Monoclinic HfZr2TiS4O4 from first principles

HfZr2TiS4O4 was built from HfZr2TiO8 (C222; itself made from TiO2 by substitution) by replacing 50% of the O by S in an ordered pattern.

How was it computed?
PBEsol: plane-wave DFT (VASP), gave the structure
G0W0@PBE: many-body GW (VASP), at the PBEsol geometry

Computing times, on virtual CPUs of a shared server
Method | k-points | One run
PBEsol (VASP) | 5×5×4 | 3.6 min on 2 CPUs
r2SCAN (VASP) | 5×5×4 | 3.1 min on 4 CPUs
G0W0@PBE (VASP) | 2×2×2 | 28 min on 16 CPUs
One run is the wall time to compute the 12-atom cell from scratch, at fixed geometry with those k-points, plus any analysis of its bands, orbitals and charges, which differs between methods.

An atom moved by 2.0 Å as the cell relaxed, so its bonds may not be those that it was built with. The cell's proportions changed by 44% as it relaxed. A machine-learned potential finds that this structure, once disturbed, distorts and gains at least 57 meV per atom. The G0W0@PBE gap is rough, as its k-mesh is coarse. The formation energy's elemental references include the S8 molecule.

What does the calculation predict?
Property | Method and value
Band gap (eV) | PBEsol gives 0.56, G0W0@PBE gives 1.51
Formation energy (eV/atom) | PBEsol gives −2.223
Volume per atom (Å³) | PBEsol gives 17.55
Harmonic-mean hole mass (m_e) | PBEsol gives 0.33

In PBEsol the gap is nearly direct; the valence edge is mainly S p; the conduction edge is mainly Ti d.

What is known of its stability?
At 0 K, the machine-learned potential MACE-MPA-0+D3(BJ) finds it unstable, with imaginary vibration at the zone centre (down to 59i cm⁻¹).

Where are the atoms?
The crystal is monoclinic (C2). Its primitive cell in POSCAR format:
HfZr2TiS4O4
1.0
-3.485 -5.9144 -0.1425
6.8546 -0.3743 -0.1425
-0.1802 0.3364 5.049
O S Ti Zr Hf
4 4 1 2 1
Direct
0.7442 0.2558 0.5
0.0911 0.2794 0.9213
0.1981 0.8019 0
0.7206 0.9089 0.0787
0.3625 0.6375 0.5
0.8752 0.7545 0.5567
0.6297 0.3703 0
0.2455 0.1248 0.4433
0.5832 0.4168 0.5
0.0308 0.4972 0.7662
0.5028 0.9692 0.2338
0.0164 0.9836 0